Relaxed structures: Li3PO4

In Li3PO4, every Li atom was replaced by Na or Ag. Each began in the structure of Li3PO4, and the atoms and the lattice relaxed within its symmetry.

Na3PO4 (Pnma), relaxed in r2SCAN:
{"group": "Pnma", "cell": {"a": 11.807, "b": 6.822, "c": 5.443}, "sites": [["Na", "4c", 0.0711, 0.25, 0.7235], ["Na", "8d", 0.1617, 0.0043, 0.2826], ["O", "4c", 0.033, 0.25, 0.2972], ["O", "4c", 0.0943, 0.75, 0.076], ["O", "8d", 0.153, 0.5637, 0.6974], ["P", "4c", 0.0915, 0.75, 0.7922]]}

Na3PO4 (Pnma), relaxed in PBEsol:
{"group": "Pnma", "cell": {"a": 11.838, "b": 6.828, "c": 5.483}, "sites": [["Na", "4c", 0.0701, 0.25, 0.7233], ["Na", "8d", 0.1615, 0.0038, 0.2823], ["O", "4c", 0.0329, 0.25, 0.2997], ["O", "4c", 0.0944, 0.75, 0.0737], ["O", "8d", 0.1535, 0.563, 0.6958], ["P", "4c", 0.0917, 0.75, 0.7903]]}

Ag3PO4 (Pnma), relaxed in r2SCAN:
{"group": "Pnma", "cell": {"a": 12.213, "b": 6.629, "c": 5.507}, "sites": [["Ag", "4c", 0.0942, 0.25, 0.7989], ["Ag", "8d", 0.1461, 0.0347, 0.249], ["O", "4c", 0.0072, 0.25, 0.3825], ["O", "4c", 0.0842, 0.75, 0.0314], ["O", "8d", 0.169, 0.5588, 0.6797], ["P", "4c", 0.1034, 0.75, 0.753]]}

Ag3PO4 (Pnma), relaxed in PBEsol:
{"group": "Pnma", "cell": {"a": 12.134, "b": 6.573, "c": 5.481}, "sites": [["Ag", "4c", 0.0907, 0.25, 0.8005], ["Ag", "8d", 0.1475, 0.0384, 0.241], ["O", "4c", 0.01, 0.25, 0.3826], ["O", "4c", 0.0872, 0.75, 0.0315], ["O", "8d", 0.1686, 0.5555, 0.6706], ["P", "4c", 0.1034, 0.75, 0.7489]]}
